Relaxed structures: PbO2

In PbO2, a fraction x of the Pb atoms was replaced by Ge. Every composition used one cell of 12 atoms with 4 of these sites, and the atoms and the lattice relaxed.

PbO2 (Pbcn), relaxed in PBEsol+D3(BJ) (Quantum ESPRESSO):
{"group": "Pbcn", "cell": {"a": 5.06, "b": 5.844, "c": 5.424}, "sites": [["O", "8d", 0.2366, 0.0866, 0.0661], ["Pb", "4c", 0, 0.1868, 0.75]]}

PbO2 (Pbcn), relaxed in TM (VASP):
{"group": "Pbcn", "cell": {"a": 5.151, "b": 5.868, "c": 5.46}, "sites": [["O", "8d", 0.2363, 0.0829, 0.0632], ["Pb", "4c", 0, 0.1932, 0.75]]}

PbO2 (Pbcn), relaxed in BLYP+D3(BJ) (SIESTA) (doubtful: it relaxed to a cell whose proportions differ from the given one's by over 8%):
{"group": "Pbcn", "cell": {"a": 5.363, "b": 5.777, "c": 5.478}, "sites": [["O", "8d", 0.2457, 0.0593, 0.037], ["Pb", "4c", 0, 0.2192, 0.75]]}

Pb3GeO8 (P2), relaxed in PBEsol (VASP):
{"group": "P2", "cell": {"a": 4.869, "b": 5.838, "c": 5.313, "beta": 92.72}, "sites": [["Ge", "1a", 0, 0.8344, 0], ["O", "2e", 0.2207, 0.8933, 0.7135], ["O", "2e", 0.2263, 0.0783, 0.1701], ["O", "2e", 0.2364, 0.6178, 0.16], ["O", "2e", 0.2789, 0.4027, 0.6626], ["Pb", "1b", 0, 0.1629, 0.5], ["Pb", "1c", 0.5, 0.3237, 0], ["Pb", "1d", 0.5, 0.6949, 0.5]]}

Pb3GeO8 (P2), relaxed in TM (VASP):
{"group": "P2", "cell": {"a": 4.917, "b": 5.825, "c": 5.313, "beta": 93.11}, "sites": [["Ge", "1a", 0, 0.8297, 0], ["O", "2e", 0.2212, 0.896, 0.7169], ["O", "2e", 0.2275, 0.0748, 0.1739], ["O", "2e", 0.2343, 0.6138, 0.1614], ["O", "2e", 0.2802, 0.4065, 0.663], ["Pb", "1b", 0, 0.1679, 0.5], ["Pb", "1c", 0.5, 0.3179, 0], ["Pb", "1d", 0.5, 0.7021, 0.5]]}

PbGeO4 (Pnc2), relaxed in PBEsol+D3(BJ) (Quantum ESPRESSO):
{"group": "Pnc2", "cell": {"a": 5.091, "b": 4.729, "c": 5.601}, "sites": [["Ge", "2a", 0, 0, 0.1762], ["O", "4c", 0.1574, 0.7459, 0.8992], ["O", "4c", 0.2987, 0.1996, 0.108], ["Pb", "2b", 0.5, 0, 0.8093]]}

PbGeO4 (Pnc2), relaxed in TM (VASP):
{"group": "Pnc2", "cell": {"a": 4.994, "b": 4.887, "c": 5.696}, "sites": [["Ge", "2a", 0, 0, 0.2024], ["O", "4c", 0.1743, 0.735, 0.9035], ["O", "4c", 0.2884, 0.1961, 0.0993], ["Pb", "2b", 0.5, 0, 0.792]]}

PbGe3O8 (P2), relaxed in PBEsol (VASP):
{"group": "P2", "cell": {"a": 4.52, "b": 5.507, "c": 4.971, "beta": 92.61}, "sites": [["Ge", "1b", 0, 0.1734, 0.5], ["Ge", "1c", 0.5, 0.3376, 0], ["Ge", "1d", 0.5, 0.6497, 0.5], ["O", "2e", 0.241, 0.1277, 0.8202], ["O", "2e", 0.2424, 0.8957, 0.3618], ["O", "2e", 0.2547, 0.3911, 0.3194], ["O", "2e", 0.3025, 0.5943, 0.8095], ["Pb", "1a", 0, 0.8216, 0]]}

GeO2 (Pbcn), relaxed in TM (VASP):
{"group": "Pbcn", "cell": {"a": 4.346, "b": 5.361, "c": 4.79}, "sites": [["Ge", "4c", 0, 0.1623, 0.75], ["O", "8d", 0.2327, 0.1107, 0.0783]]}
